Computed properties of MnTiZr6 (P-6m2)

This crystal was derived from ScHfZr6 (P-6m2) by replacing Hf by Ti, then replacing Sc by Mn.

How was it computed?
r2SCAN: meta-GGA DFT (VASP), gave the structure
PBEsol: plane-wave DFT (VASP), relaxed for itself
PBEsol+SOC: plane-wave DFT (VASP), at the r2SCAN geometry
MACE-MPA-0: machine-learned potential, relaxed for itself

Computing times, on virtual CPUs of a shared Intel Xeon server
Method | k-points | One run
r2SCAN (VASP) | 6×6×7 | not given
r2SCAN (GPAW) | 6×6×7 | 7.7 min on 8 CPUs
PBEsol (VASP) | 6×6×7 | not given
PBEsol+SOC (VASP) | 6×6×7 | not given
SCAN+rVV10 (VASP) | 6×6×7 | not given
MACE-MPA-0 | n/a | under 1 s on 1 CPU
One run is the wall time to compute the 8-atom cell from scratch, at fixed geometry with those k-points, plus any analysis of its bands, orbitals and charges, which differs between methods.

r2SCAN tends to overstate a metal's moments. The formation energy's elemental references include antiferromagnetic fcc Mn. The density of states is a broadened average over interpolated bands, and can be 20% or more from the value at the Fermi level itself. The spins were started parallel, and another order may lie lower.

Where are the atoms?
The crystal is hexagonal, P-6m2 (No. 187), with a = 6.336 Å, c = 4.998 Å. Its sites are Mn 1e (2/3, 1/3, 0); Zr 3j (0.1607, 0.3213, 0), 3k (0.5050, 0.0101, 1/2); Ti 1b (0, 0, 1/2).

What does the calculation predict?
Method | Formation energy (eV/atom) | Spin moment per atom (μB) | Volume per atom (Å³) | Density of states at E_F (states/eV per atom)
r2SCAN | 0.027 | 0.54 | 21.72 | 0.95
PBEsol | 0.096 | 0.49 | 20.54 | 1.13
PBEsol+SOC | n/a | 0.51 | n/a | 1.14
MACE-MPA-0 | 0.085 | n/a | 21.62 | n/a

It has no band gap in r2SCAN, and the states at the Fermi level are mainly Zr d.

What is known of its stability?
At 0 K, MACE-MPA-0 finds it unstable, with imaginary vibration at the zone centre (down to 27i cm⁻¹). In r2SCAN it is unstable against its elements.